Relaxed structures: Mg2CdS3

Films of Mg2CdS3 with (010) faces were cut to different thicknesses. Each has the bulk's composition, and bare surfaces. Indices refer to the conventional cell of the ordered crystal (Fdd2). On the cubic axes of the simpler crystal in which Mg and Cd aren't told apart, (010) is of the type {110}. The in-plane lattice was held at the bulk's, and all atoms relaxed.

Mg2CdS3 (Fdd2), relaxed in HSE06:
{"group": "Fdd2", "cell": {"a": 8.108, "b": 24.322, "c": 11.471}, "sites": [["Cd", "16b", 0.0004, 0.1682, 0.0008], ["Mg", "8a", 0, 0, 0.0001], ["Mg", "8a", 0, 0, 0.5007], ["Mg", "16b", 0.0007, 0.3341, 0.001], ["S", "16b", 0.0003, 0.2535, 0.1297], ["S", "16b", 0.0071, 0.0829, 0.6227], ["S", "16b", 0.0076, 0.4185, 0.6249]]}

Mg2CdS3 (Fdd2), relaxed in PBEsol:
{"group": "Fdd2", "cell": {"a": 8.066, "b": 24.195, "c": 11.423}, "sites": [["Cd", "16b", 0.0003, 0.1679, 0.0007], ["Mg", "8a", 0, 0, 0.5007], ["Mg", "8a", 0, 0, 0.9999], ["Mg", "16b", 0.001, 0.3339, 0.0012], ["S", "16b", 0, 0.2529, 0.129], ["S", "16b", 0.0058, 0.083, 0.6232], ["S", "16b", 0.0064, 0.4182, 0.625]]}

Mg2CdS3 (Fdd2), relaxed in r2SCAN:
{"group": "Fdd2", "cell": {"a": 8.104, "b": 24.31, "c": 11.462}, "sites": [["Cd", "16b", 0.0006, 0.1681, 0.0008], ["Mg", "8a", 0, 0, 0.5006], ["Mg", "8a", 0, 0, 0], ["Mg", "16b", 0.0008, 0.3341, 0.0011], ["S", "16b", 0.0003, 0.2535, 0.1297], ["S", "16b", 0.0073, 0.0829, 0.6226], ["S", "16b", 0.0076, 0.4186, 0.6249]]}

The (010) surface of Mg2CdS3 (Fdd2), 6.0 Å film, relaxed in HSE06:
12
Lattice="7.0237 0.0033 0 -2.3463 6.6202 0 0 0 17.062" pbc="T T F"
S 2.356 0.897 6.449
S 4.62 4.103 6.449
Mg 2.453 3.231 6.797
Cd -2.17 6.496 6.87
S 1.012 4.249 8.447
Mg 3.379 0.095 8.531
Mg 5.718 3.407 8.531
S 5.697 0.94 8.615
Cd 2.515 3.188 10.192
Mg -2.232 6.54 10.265
S 2.281 0.791 10.613
S 4.695 4.209 10.613

The (010) surface of Mg2CdS3 (Fdd2), 6.0 Å film, relaxed in PBEsol:
12
Lattice="6.9919 -0.0001 0 -2.3389 6.5891 0 0 0 17.062" pbc="T T F"
S 2.345 0.881 6.434
S 4.608 4.084 6.434
Mg 2.437 3.217 6.809
Cd -2.148 6.454 6.917
Mg 3.348 0.104 8.531
Mg 5.675 3.399 8.531
S 0.998 4.233 8.459
S 5.663 0.938 8.603
Cd 2.517 3.16 10.145
Mg -2.229 6.511 10.253
S 2.281 0.79 10.628
S 4.672 4.175 10.628

The (010) surface of Mg2CdS3 (Fdd2), 6.0 Å film, relaxed in r2SCAN:
12
Lattice="7.0189 0.004 0 -2.344 6.6159 0 0 0 17.062" pbc="T T F"
S 2.357 0.896 6.446
S 4.619 4.099 6.446
Mg 2.447 3.233 6.784
Cd -2.163 6.488 6.891
S 1.008 4.249 8.436
Mg 3.376 0.096 8.531
Mg 5.713 3.406 8.531
S 5.689 0.943 8.626
Cd 2.518 3.182 10.171
Mg -2.235 6.539 10.278
S 2.282 0.789 10.616
S 4.695 4.206 10.616

The (010) surface of Mg2CdS3 (Fdd2), 12.1 Å film, relaxed in HSE06:
24
Lattice="7.0237 0.0033 0 -2.3463 6.6202 0 0 0 23.1109" pbc="T T F"
S 2.393 0.866 6.401
S 4.662 4.078 6.424
Mg 2.529 3.174 6.876
Cd -2.106 6.454 6.93
Mg 3.461 0.05 8.415
Mg 5.783 3.349 8.442
S 1.061 4.215 8.469
S 5.751 0.9 8.628
S 2.253 0.817 10.443
S 4.68 4.211 10.497
Mg 6.951 0.048 10.602
Cd 2.273 3.365 10.569
Cd 3.446 0.055 12.541
Mg 5.778 3.359 12.508
S 5.854 0.901 12.614
S 1.08 4.128 12.668
S 4.578 4.21 14.483
S 2.235 0.904 14.642
Mg 6.956 0.039 14.669
Mg 2.288 3.36 14.696
Cd -0.932 3.144 16.181
Mg 1.356 6.484 16.234
S 5.836 0.768 16.687
S 1.22 4.176 16.71

The (010) surface of Mg2CdS3 (Fdd2), 12.1 Å film, relaxed in PBEsol:
24
Lattice="6.9919 -0.0001 0 -2.3389 6.5891 0 0 0 23.1109" pbc="T T F"
S 2.383 0.849 6.406
S 4.651 4.061 6.418
Mg 2.523 3.155 6.919
Cd -2.08 6.41 6.996
Mg 3.441 0.052 8.43
Mg 5.75 3.335 8.445
S 1.053 4.195 8.507
S 5.726 0.895 8.641
S 2.242 0.823 10.455
S 4.641 4.187 10.491
Mg 6.912 0.047 10.617
Cd 2.257 3.348 10.582
Cd 3.426 0.054 12.529
Mg 5.743 3.342 12.494
S 5.81 0.892 12.62
S 1.073 4.117 12.656
S 4.557 4.189 14.47
S 2.222 0.9 14.604
Mg 6.919 0.04 14.666
Mg 2.272 3.347 14.68
Cd -0.911 3.115 16.115
Mg 1.354 6.449 16.192
S 5.82 0.767 16.693
S 1.214 4.143 16.704

The (010) surface of Mg2CdS3 (Fdd2), 12.1 Å film, relaxed in r2SCAN:
24
Lattice="7.0189 0.004 0 -2.344 6.6159 0 0 0 23.1109" pbc="T T F"
S 2.395 0.864 6.399
S 4.662 4.074 6.42
Mg 2.526 3.175 6.871
Cd -2.097 6.446 6.949
Mg 3.459 0.051 8.416
Mg 5.779 3.347 8.44
S 1.06 4.213 8.468
S 5.745 0.902 8.638
S 2.249 0.817 10.442
S 4.678 4.211 10.494
Mg 6.944 0.049 10.608
Cd 2.271 3.365 10.57
Cd 3.443 0.057 12.54
Mg 5.772 3.357 12.503
S 5.85 0.903 12.617
S 1.077 4.125 12.669
S 4.573 4.21 14.473
S 2.232 0.905 14.643
Mg 6.951 0.039 14.671
Mg 2.287 3.359 14.695
Cd -0.925 3.138 16.162
Mg 1.354 6.482 16.24
S 5.834 0.766 16.691
S 1.223 4.172 16.711

The (010) surface of Mg2CdS3 (Fdd2), 18.1 Å film, relaxed in HSE06:
36
Lattice="7.0237 0.0033 0 -2.3463 6.6202 0 0 0 29.1597" pbc="T T F"
S 2.416 0.85 6.386
S 4.685 4.062 6.415
Mg 2.548 3.16 6.849
Cd -2.085 6.44 6.908
Mg 3.48 0.038 8.406
Mg 5.801 3.336 8.437
S 1.079 4.201 8.438
S 5.771 0.886 8.606
S 2.278 0.799 10.44
Cd 2.298 3.346 10.524
S 4.704 4.194 10.5
Mg 6.974 0.032 10.573
Mg 5.793 3.347 12.532
Cd 3.459 0.044 12.565
S 5.863 0.893 12.574
S 1.088 4.121 12.608
S 4.596 4.197 14.503
Mg 6.979 0.035 14.58
Mg 2.3 3.339 14.58
S 2.26 0.888 14.657
Mg 3.461 0.045 16.628
S 5.797 0.799 16.586
Cd 5.793 3.349 16.594
S 1.158 4.219 16.552
Mg 6.98 0.04 18.586
Cd 2.293 3.338 18.636
S 2.298 0.787 18.659
S 4.687 4.21 18.719
S 5.773 0.888 20.554
Mg 3.474 0.041 20.722
S 1.079 4.201 20.722
Mg 5.806 3.332 20.754
Mg 2.552 3.165 22.311
Cd -2.09 6.434 22.251
S 2.416 0.85 22.745
S 4.685 4.062 22.774

The (010) surface of Mg2CdS3 (Fdd2), 18.1 Å film, relaxed in PBEsol:
36
Lattice="6.9919 -0.0001 0 -2.3389 6.5891 0 0 0 29.1597" pbc="T T F"
S 2.408 0.831 6.407
S 4.676 4.043 6.426
Mg 2.543 3.14 6.906
Cd -2.058 6.395 6.987
Mg 3.46 0.039 8.438
Mg 5.768 3.321 8.46
S 1.072 4.181 8.491
S 5.747 0.879 8.63
S 2.268 0.803 10.47
S 4.668 4.168 10.516
Mg 6.937 0.03 10.597
Cd 2.284 3.329 10.551
Mg 5.76 3.329 12.541
Cd 3.439 0.043 12.571
S 5.82 0.884 12.586
S 1.083 4.11 12.611
S 4.579 4.173 14.516
Mg 6.945 0.033 14.58
S 2.252 0.878 14.644
Mg 2.288 3.322 14.58
S 1.142 4.194 16.549
Mg 3.442 0.048 16.619
S 5.766 0.809 16.574
Cd 5.763 3.334 16.589
Mg 6.945 0.041 18.563
S 2.286 0.796 18.644
Cd 2.28 3.323 18.608
S 4.655 4.183 18.69
S 5.747 0.879 20.53
Mg 3.453 0.042 20.699
Mg 5.774 3.315 20.722
S 1.072 4.18 20.669
Cd -2.062 6.389 22.173
Mg 2.545 3.143 22.253
S 2.407 0.83 22.734
S 4.675 4.041 22.753

The (010) surface of Mg2CdS3 (Fdd2), 18.1 Å film, relaxed in r2SCAN:
36
Lattice="7.0189 0.004 0 -2.344 6.6159 0 0 0 29.1597" pbc="T T F"
S 2.418 0.848 6.385
S 4.684 4.058 6.414
Mg 2.544 3.16 6.844
Cd -2.076 6.432 6.928
Mg 3.478 0.038 8.407
Mg 5.797 3.334 8.44
S 1.078 4.199 8.438
S 5.765 0.887 8.615
S 2.274 0.798 10.439
Cd 2.297 3.345 10.525
S 4.703 4.193 10.501
Mg 6.968 0.033 10.578
Mg 5.788 3.345 12.533
Cd 3.456 0.047 12.564
S 5.859 0.895 12.577
S 1.087 4.119 12.61
S 4.593 4.195 14.502
Mg 6.975 0.035 14.58
Mg 2.299 3.337 14.58
S 2.258 0.888 14.658
S 1.157 4.218 16.55
Mg 3.458 0.046 16.627
S 5.792 0.799 16.583
Cd 5.786 3.348 16.596
Mg 6.975 0.043 18.581
Cd 2.291 3.336 18.634
S 2.296 0.785 18.658
S 4.684 4.21 18.721
S 5.767 0.89 20.544
Mg 3.472 0.042 20.72
S 1.078 4.2 20.721
Mg 5.802 3.33 20.752
Cd -2.081 6.425 22.232
Mg 2.548 3.166 22.316
S 2.418 0.848 22.746
S 4.685 4.058 22.775
